Crystal record: AlTaNbW5 (Pm)

AlTaNbW5 was derived from TiTa2W5 (Pm; itself made from W by substitution) by replacing Ti by Al, then replacing 50% of the Ta by Nb in an ordered pattern.

We optimised the atoms and lattice with plane-wave r2SCAN in our DFT code, keeping the symmetry. We then ran RPA@r2SCAN (VASP) on the result. For comparison we relaxed it with the hybrid HSE06 (our DFT code) and PBEsol (our DFT code).

Computing times, on virtual CPUs of a shared AMD EPYC server
Method | k-points | One run
r2SCAN (our DFT code) | 8×9×8 | 2.7 min on 1 CPU
PBEsol (our DFT code) | 8×9×8 | 1.7 min on 1 CPU
MS1 (VASP) | 8×9×8 | not given
LAK (VASP) | 8×9×8 | not given
HSE06 (our DFT code) | 7×7×7 | 2.9 min on 6 CPUs
RPA@r2SCAN (VASP) | n/a | not given
One run is the wall time to compute the 8-atom cell from scratch, at fixed geometry with those k-points, plus any analysis of its bands, orbitals and charges, which differs between methods. The RPA's time for a cell covers about twenty starts of its program, on the primitive cell and several k-meshes, which count as one run.

The RPA's numerical error is about 5 meV per atom in a crystal with a clear gap and 15 in one without, or at times three times that, so it doesn't resolve smaller differences. HSE06 tends to make a metal's bands too wide and its moments too large, so a GGA is often nearer to measurement. The density of states is a broadened average over interpolated bands, and can be 20% or more from the value at the Fermi level itself.

Monoclinic, Pm (No. 6), with a = 5.513 Å, b = 4.503 Å, c = 5.522 Å, β = 108.3°
Al 1a (0.494, 0, 0.488)
Nb 1b (0.742, 1/2, 0.256)
Ta 1b (0.757, 1/2, 0.760)
W 1a (0.011, 0, 0.011), 1a (0.001, 0, 0.507), 1a (0.503, 0, 0.993), 1b (0.238, 1/2, 0.241), 1b (0.255, 1/2, 0.743)

At 0 K, PBEsol finds no imaginary vibration at the zone centre. In RPA@r2SCAN (VASP), at the r2SCAN geometry, this crystal's energy of mixing from AlTa2W5 and AlNb2W5 in the Pm structure is 1.0 meV/atom. Between two structures, the frozen 4f shell of Ta or W can add up to 5 meV per atom for each 1% by which their volumes differ.

Property | Method and value
Formation energy (eV/atom) | r2SCAN gives −0.010, HSE06 gives −0.012, PBEsol gives 0.003, RPA@r2SCAN gives 0.011
Volume per atom (Å³) | r2SCAN gives 16.26, HSE06 gives 16.19, PBEsol gives 16.00
Bulk modulus (GPa) | r2SCAN gives 254, PBEsol gives 257
Density of states within 0.4 eV of E_F (states/eV per atom) | r2SCAN gives 0.59, HSE06 gives 0.45, PBEsol gives 0.64
Shear modulus (GPa) | r2SCAN gives 104, PBEsol gives 101
Debye temperature from elasticity (K) | r2SCAN gives 340, PBEsol gives 335

It has no band gap in r2SCAN, and the states at the Fermi level are mainly W d. It has none in HSE06 either.